Relaxed structures: Fe5Pt4Ni7

The amount of Zn in Fe5Pt4Ni7 was varied, by putting it in place of one Ni atom (site 1 of 5) in cells of 32 and 16 atoms. In each cell the atoms and the lattice relaxed.

Fe5Pt4Ni7 (Pmmm), spin-polarized, relaxed in HSE06:
{"group": "Pmmm", "cell": {"a": 3.687, "b": 3.699, "c": 14.921}, "sites": [["Fe", "1g", 0, 0.5, 0.5], ["Fe", "2r", 0, 0.5, 0.2537], ["Fe", "2t", 0.5, 0.5, 0.1264], ["Ni", "1b", 0.5, 0, 0], ["Ni", "1d", 0.5, 0, 0.5], ["Ni", "1e", 0, 0.5, 0], ["Ni", "2s", 0.5, 0, 0.2533], ["Ni", "2t", 0.5, 0.5, 0.3769], ["Pt", "2q", 0, 0, 0.1231], ["Pt", "2q", 0, 0, 0.3777]]}

Zn substituting for Ni (site 1 of 5) in Fe5Pt4Ni7 (Pmmm), 7.14% Zn, spin-polarized, relaxed in PBEsol:
32
Lattice="-3.6779 3.6298 0 3.6779 3.6298 0 0 -3.6298 -14.4925" pbc="T T T"
Ni 0 -1.815 -14.48
Ni -1.839 0 -14.478
Ni 1.839 0 -14.478
Ni 0 1.815 -14.485
Pt 0 -0.004 -12.684
Fe -1.833 1.815 -12.677
Fe 1.833 1.815 -12.677
Pt 0 3.634 -12.684
Ni 0 -1.815 -10.862
Fe -1.839 0 -10.858
Fe 1.839 0 -10.858
Ni 0 1.815 -10.861
Pt 0 0 -9.057
Ni -1.839 1.815 -9.052
Ni 1.839 1.815 -9.052
Pt 0 3.63 -9.057
Fe -1.839 0 -7.261
Fe 1.839 0 -7.261
Ni 0 1.815 -7.263
Ni 0 -1.815 -7.247
Pt 0 0.024 -5.455
Ni -1.833 1.815 -5.48
Ni 1.833 1.815 -5.48
Pt 0 3.606 -5.455
Zn 0 5.445 -3.657
Ni 0 1.815 -3.615
Fe -1.839 3.63 -3.631
Fe 1.839 3.63 -3.631
Pt 0 -0.006 -1.79
Fe -1.805 1.815 -1.773
Fe 1.805 1.815 -1.773
Pt 0 3.636 -1.79

Zn substituting for Ni (site 1 of 5) in Fe5Pt4Ni7 (Pmmm), 7.14% Zn, spin-polarized, relaxed in r2SCAN:
32
Lattice="-3.7047 3.6607 0 3.7047 3.6607 0 0 -3.6607 -14.6698" pbc="T T T"
Ni 0 -1.83 -14.66
Ni -1.852 0 -14.657
Ni 1.852 0 -14.657
Ni 0 1.83 -14.662
Fe -1.846 1.83 -12.852
Fe 1.846 1.83 -12.852
Pt 0 -0.005 -12.841
Pt 0 3.665 -12.841
Ni 0 -1.83 -10.982
Fe -1.852 0 -10.972
Fe 1.852 0 -10.972
Ni 0 1.83 -10.981
Pt 0 0 -9.162
Ni -1.853 1.83 -9.151
Ni 1.853 1.83 -9.151
Pt 0 3.661 -9.162
Ni 0 -1.83 -7.334
Fe -1.852 0 -7.349
Fe 1.852 0 -7.349
Ni 0 1.83 -7.349
Ni -1.848 1.83 -5.552
Ni 1.848 1.83 -5.552
Pt 0 0.022 -5.525
Pt 0 3.638 -5.525
Ni 0 1.83 -3.67
Fe -1.852 3.661 -3.701
Fe 1.852 3.661 -3.701
Zn 0 5.491 -3.719
Pt 0 -0.015 -1.813
Fe -1.812 1.83 -1.774
Fe 1.812 1.83 -1.774
Pt 0 3.675 -1.813

Zn substituting for Ni (site 1 of 5) in Fe5Pt4Ni7 (Pmmm), 14.3% Zn, spin-polarized, relaxed in PBEsol:
16
Lattice="0 -3.6317 0 -3.6888 0 0 0 0 -14.515" pbc="T T T"
Ni 0 -1.816 -14.491
Ni -1.844 0 -14.482
Fe -1.844 -1.816 -12.68
Pt 0 0 -12.696
Ni 0 -1.816 -10.878
Fe -1.844 0 -10.876
Ni -1.844 -1.816 -9.07
Pt 0 0 -9.079
Ni 0 -1.816 -7.281
Fe -1.844 0 -7.287
Ni -1.844 -1.816 -5.527
Pt 0 0 -5.483
Zn 0 -1.816 -3.659
Fe -1.844 0 -3.631
Pt 0 0 -1.771
Fe -1.844 -1.816 -1.746

Zn substituting for Ni (site 1 of 5) in Fe5Pt4Ni7 (Pmmm), 14.3% Zn, spin-polarized, relaxed in r2SCAN:
16
Lattice="0 -3.6691 0 -3.7277 0 0 0 0 -14.643" pbc="T T T"
Ni 0 -1.835 -14.624
Ni -1.864 0 -14.619
Fe -1.864 -1.835 -12.833
Pt 0 0 -12.81
Ni 0 -1.835 -10.959
Fe -1.864 0 -10.944
Ni -1.864 -1.835 -9.139
Pt 0 0 -9.145
Ni 0 -1.835 -7.336
Fe -1.864 0 -7.343
Ni -1.864 -1.835 -5.565
Pt 0 0 -5.53
Zn 0 -1.835 -3.706
Fe -1.864 0 -3.685
Fe -1.864 -1.835 -1.754
Pt 0 0 -1.795

Zn substituting for Ni (site 1 of 5) in Fe5Pt4Ni7 (Pmmm), 14.3% Zn, spin-polarized, relaxed in HSE06:
16
Lattice="0 -3.7447 0 -3.7552 0 0 0 0 -14.699" pbc="T T T"
Ni 0 -1.872 -14.695
Ni -1.878 0 -14.691
Fe -1.878 -1.872 -12.852
Pt 0 0 -12.891
Ni 0 -1.872 -10.986
Fe -1.878 0 -10.98
Ni -1.878 -1.872 -9.18
Pt 0 0 -9.156
Ni 0 -1.872 -7.353
Fe -1.878 0 -7.374
Ni -1.878 -1.872 -5.553
Pt 0 0 -5.544
Zn 0 -1.872 -3.746
Fe -1.878 0 -3.694
Fe -1.878 -1.872 -1.753
Pt 0 0 -1.842
